Computed properties of Ti3MoW2Se12 (P-62m)

This crystal was built from TiMoSe4 (P-6m2; itself made from MoSe2 by substitution) by replacing 66.7% of the Mo by W in an ordered pattern.

PBE+D3(BJ): plane-wave DFT (VASP), gave the structure
r2SCAN+rVV10: meta-GGA DFT (our DFT code), relaxed for itself

Computing times, on virtual CPUs of a shared Intel Xeon (Granite Rapids) server
Method | k-points | One run
PBE+D3(BJ) (VASP) | 7×7×3 | not given
r2SCAN+rVV10 (our DFT code) | 7×7×3 | 93 s on 2 CPUs
One run is the wall time to compute the 18-atom cell from scratch, at fixed geometry with those k-points, plus any analysis of its bands, orbitals and charges, which differs between methods.

The density of states is a broadened average over interpolated bands, and can be 20% or more from the value at the Fermi level itself. A review of the runs doubts the density of states from PBE+D3(BJ) (VASP), as the average over energy may be far from the value at the Fermi level itself, and can even change the other way.

The crystal is hexagonal (P-62m). Its primitive cell in extended XYZ format, in Å:
18
Lattice="0 5.0319 -2.9052 0 -5.0319 -2.9052 -12.5479 0 0" pbc="T T T"
Ti -6.274 -3.355 -3.874
Ti -6.274 0 -3.874
Ti -6.274 3.355 -3.874
Se -4.634 -3.355 -1.937
Se -4.634 0 -1.937
Se -4.634 3.355 -1.937
Se -10.894 -3.354 -3.873
Se -10.894 0 -3.875
Se -10.894 3.354 -3.873
Se -7.914 -3.355 -1.937
Se -7.914 0 -1.937
Se -7.914 3.355 -1.937
Se -1.654 -3.354 -3.873
Se -1.654 0 -3.875
Se -1.654 3.354 -3.873
W 0 -3.355 -1.937
W 0 3.355 -1.937
Mo 0 0 -1.937

Formation energy (eV/atom): PBE+D3(BJ) gives −0.781, r2SCAN+rVV10 gives −0.901
Volume per atom (Å³): PBE+D3(BJ) gives 20.38, r2SCAN+rVV10 gives 21.42
Density of states within 0.4 eV of E_F (states/eV per atom): PBE+D3(BJ) gives 0.31, r2SCAN+rVV10 gives 0.23

It has no band gap in PBE+D3(BJ), and the states at the Fermi level are mainly Ti d and Se p. The tight-binding model GFN1-xTB disagrees on the density of states within 0.4 eV of E_F, giving 0.54 states/eV per atom.